Relaxed structures: Mo2N

Films of Mo2N with (10-11) faces were cut to different thicknesses. Each has the bulk's composition, and bare surfaces. The in-plane lattice was held at the bulk's, and all atoms relaxed.

The (10-11) surface of Mo2N (R-3m), 4.9 Å film, relaxed in PBEsol (VASP):
6
Lattice="2.8763 0 0 -1.4382 4.9959 0 0 0 16.6513" pbc="T T F"
Mo 0 0.969 6.807
N 0 4.543 6.913
Mo 1.438 3.177 7.587
Mo 1.438 0.577 9.064
N 1.438 4.206 9.738
Mo 0 2.785 9.844

The (10-11) surface of Mo2N (R-3m), 7.4 Å film, relaxed in PBEsol (VASP):
9
Lattice="2.8763 0 0 -1.4382 4.9959 0 0 0 19.1076" pbc="T T F"
Mo 0 1.029 6.743
N 0 4.612 7.011
Mo 1.438 3.176 7.612
Mo 1.438 0.598 8.999
N 1.438 4.168 9.554
Mo 0 2.742 10.109
Mo 0 0.164 11.495
N 0 3.724 12.096
Mo 1.438 2.31 12.364

The (10-11) surface of Mo2N (R-3m), 9.8 Å film, relaxed in PBEsol (VASP):
12
Lattice="2.8763 0 0 -1.4382 4.9959 0 0 0 21.564" pbc="T T F"
Mo 0 1.021 6.746
N 0 4.602 7.014
Mo 1.438 3.169 7.643
Mo 1.438 0.593 8.983
N 1.438 4.163 9.568
Mo 0 2.708 10.092
Mo 0 0.218 11.472
N 0 3.758 11.996
Mo 1.438 2.333 12.581
Mo 0 4.753 13.921
N 1.438 3.32 14.55
Mo 0 1.905 14.818

The (10-11) surface of Mo2N (R-3m), 12.3 Å film, relaxed in PBEsol (VASP):
15
Lattice="2.8763 0 0 -1.4382 4.9959 0 0 0 24.0203" pbc="T T F"
Mo 0 1.019 6.736
N 0 4.596 7.024
Mo 1.438 3.16 7.651
Mo 1.438 0.599 8.979
N 1.438 4.171 9.57
Mo 0 2.72 10.119
Mo 0 0.21 11.46
N 0 3.754 12.01
Mo 1.438 2.302 12.56
Mo 0 4.788 13.901
N 1.438 3.336 14.45
Mo 0 1.913 15.042
Mo 1.438 4.348 16.369
N 0 2.912 16.997
Mo 1.438 1.493 17.284
